Relaxed structures: CoB

The amount of Fe in CoB was varied, by putting it in place of one Co atom in cells of 32, 16 and 8 atoms. In each cell the atoms and the lattice relaxed.

Fe substituting for Co in CoB (Pnma), 6.25% Fe, relaxed in PBEsol (VASP):
32
Lattice="-5.0819 0 -3.8815 5.0845 0 -3.885 0.0013 -6.1009 -3.8832" pbc="T T T"
B 0.165 -5.338 -9.211
B 2.716 -5.338 -8.271
Co -0.9 -3.795 -8.27
B -2.361 -5.338 -8.245
Co -4.19 -5.338 -7.261
Co 0.906 -5.338 -7.268
B -2.704 -3.82 -7.275
B 2.375 -3.816 -7.277
Co 0.905 -2.288 -7.269
Fe -1.629 -5.338 -6.334
Co 3.443 -5.338 -6.324
B -0.17 -3.817 -6.316
B 4.919 -3.808 -6.314
Co -1.641 -2.291 -6.322
Co 3.442 -2.284 -6.324
B -0.164 -0.767 -6.312
B 0.163 -5.338 -5.332
Co -3.437 -3.814 -5.326
Co 1.643 -3.819 -5.329
B -4.908 -2.285 -5.334
B 0.175 -2.291 -5.336
Co -3.44 -0.756 -5.327
Co 1.646 -0.762 -5.327
Co -0.901 -3.803 -4.373
B -2.379 -2.287 -4.375
B 2.704 -2.289 -4.377
Co -0.902 -0.781 -4.387
Co 4.183 -0.773 -4.375
Co 0.903 -2.288 -3.386
B -2.705 -0.756 -3.392
B 2.374 -0.759 -3.393
B -0.172 -0.759 -2.433

Fe substituting for Co in CoB (Pnma), 25% Fe, spin-polarized, relaxed in PBEsol (VASP):
8
Lattice="0 3.0256 0 0.0087 0 3.9022 5.1287 0 0.0116" pbc="T T T"
Co 0.905 0.756 0.501
B 2.377 2.269 0.48
Fe 3.485 0.756 1.455
B 4.969 2.269 1.483
Co 1.664 2.269 2.449
B 0.185 0.756 2.451
B 2.744 0.756 3.416
Co 4.221 2.269 3.421

Fe substituting for Co in CoB (Pnma), 25% Fe, spin-polarized, relaxed in r2SCAN+rVV10 (VASP):
8
Lattice="0 3.0095 0 0.029 0 3.9194 5.1891 0 0.0383" pbc="T T T"
Co 0.915 0.752 0.507
B 2.395 2.257 0.476
Fe 3.531 0.752 1.481
B 5.046 2.257 1.523
B 0.21 0.752 2.468
Co 1.688 2.257 2.465
B 2.788 0.752 3.445
Co 4.299 2.257 3.465
